GeSc2Te3S (Imm2)

GeSc2Te3S was built from GeSb2Te4 (I-4m2) by replacing Sb by Sc, then replacing 25% of the Te by S in an ordered pattern.

We optimised the atoms and lattice with plane-wave LDA in GPAW, keeping the symmetry. For comparison we relaxed it with the machine-learned potential MACE-MPA-0.

Computing times, on virtual CPUs of a shared server
Method | k-points | One run
LDA (GPAW) | 6×6×6 | 3.5 min on 2 CPUs
MACE-MPA-0 | n/a | under 1 s on 1 CPU
One run is the wall time to compute the 7-atom cell from scratch, at fixed geometry with those k-points, plus any analysis of its bands, orbitals and charges, which differs between methods.

A machine-learned potential finds that this structure, once disturbed, distorts and gains at least 22 meV per atom. The formation energy's elemental references include the S8 molecule.

The crystal is orthorhombic (Imm2). Its primitive cell in fractional coordinates:
a, b, c = 6.91, 6.91, 6.91 Å; α, β, γ = 132.31°, 131.98°, 70°
Ge 0.9953 0.9953 0
Sc 0.4983 0.4983 0
Sc 0.2664 0.7664 0.5
S 0.4872 0.9872 0.5
Te 0.2516 0.2516 0
Te 0.0055 0.5056 0.5
Te 0.7456 0.7456 0

Ge has 2 S at 2.81 and 4 Te at 2.80 to 2.90 Å.

Property | Method and value
Formation energy (eV/atom) | LDA gives −0.943, MACE-MPA-0 gives −0.920
Volume per atom (Å³) | LDA gives 25.41, MACE-MPA-0 gives 27.83

It has no band gap in LDA.

At 0 K, MACE-MPA-0 finds it unstable, with imaginary vibration at the zone centre (down to 115i cm⁻¹).